Computed properties of HfW3Al2C2 (P3m1)

The starting structure is that of TiCr3Al2C2 (P3m1), with Ti replaced by Hf and Cr replaced by W.

Method
The geometry is from LDA (VASP, 520 eV cutoff) under symmetry constraints. Values from the machine-learned potential PET-OMat-S follow a separate relaxation.

Computing times, on virtual CPUs of a shared server
Method | k-points | One run
LDA (VASP) | 15×15×3 | 2.4 min on 2 CPUs
SCAN (VASP) | 15×15×3 | 12 min on 1 CPU
PET-OMat-S | n/a | under 1 s on 1 CPU
One run is the wall time to compute the 8-atom cell from scratch, at fixed geometry with those k-points, plus any analysis of its bands, orbitals and charges, which differs between methods.

The density of states is a broadened average over interpolated bands, and can be 20% or more from the value at the Fermi level itself. The formation energy's elemental references include diamond-cubic C.

Structure
The crystal is trigonal (P3m1). Its primitive cell in extended XYZ format, in Å:
8
Lattice="3.0401 0 0 -1.5201 2.6328 0 0 0 13.5265" pbc="T T T"
C 0 1.755 6.631
C 0 1.755 0.047
Al 0 0 3.335
Al 1.52 0.878 10.287
Hf 0 0 7.948
W 1.52 0.878 5.472
W 1.52 0.878 1.229
W 0 0 12.393

Stability
At 0 K, PET-OMat-S finds no imaginary vibration in a supercell of 32 atoms.

Properties
Method | Formation energy (eV/atom) | Volume per atom (Å³) | Bulk modulus (GPa) | Density of states at E_F (states/eV per atom)
LDA | −0.243 | 13.53 | n/a | 0.37
PET-OMat-S | −0.219 | 14.14 | 188 | n/a

It has no band gap in LDA, and the states at the Fermi level are mainly W d.